Crystal record: LiZrNbAu (Pmm2)

This crystal was derived from LiZrNbCu (Pm; itself made from CuZr by substitution) by replacing Cu by Au.

How was it computed?
PBE: plane-wave DFT, gave the structure
SevenNet-l3i5: machine-learned potential, relaxed for itself
r2SCAN: meta-GGA DFT, relaxed for itself

Computing times, on virtual CPUs of a shared Intel Xeon (Granite Rapids) server
Method | k-points | One run
PBE | 14×9×4 | 2.4 min on 2 CPUs
r2SCAN | 14×9×4 | 2.2 min on 2 CPUs
SevenNet-l3i5 | n/a | under 1 s on 1 CPU
One run is the wall time to compute the 8-atom cell from scratch, at fixed geometry with those k-points, plus any analysis of its bands, orbitals and charges, which differs between methods.

The density of states is a broadened average over interpolated bands, and can be 20% or more from the value at the Fermi level itself. PBE: This metal's shear constants change too much with the k-mesh or smearing to give.

Where are the atoms?
{"space_group": "Pmm2 (No. 25)", "abc_angstrom": [2.808, 4.398, 11.654], "angles": [90, 90, 90], "sites": [["Li", "1b", 0, 0.5, 0.187], ["Li", "1c", 0.5, 0, 0.8147], ["Au", "1a", 0, 0, 0.3029], ["Au", "1d", 0.5, 0.5, 0.6975], ["Zr", "1a", 0, 0, 0.5715], ["Zr", "1b", 0, 0.5, 0.9318], ["Nb", "1c", 0.5, 0, 0.0752], ["Nb", "1d", 0.5, 0.5, 0.4195]]}

What does the calculation predict?
Formation energy (eV/atom): PBE gives −0.039, SevenNet-l3i5 gives −0.003, r2SCAN gives −0.025
Volume per atom (Å³): PBE gives 17.99, SevenNet-l3i5 gives 18.32, r2SCAN gives 17.78
Bulk modulus (GPa): PBE gives 107
Density of states at E_F (states/eV per atom): PBE gives 0.86, r2SCAN gives 0.74
Highest phonon at Γ (cm⁻¹): PBE gives 463, SevenNet-l3i5 gives 425

It has no band gap in PBE, and the states at the Fermi level are mainly Nb d and Zr d.

What is known of its stability?
At 0 K, PBE finds no imaginary vibration at the zone centre, though SevenNet-l3i5 finds it unstable against strain.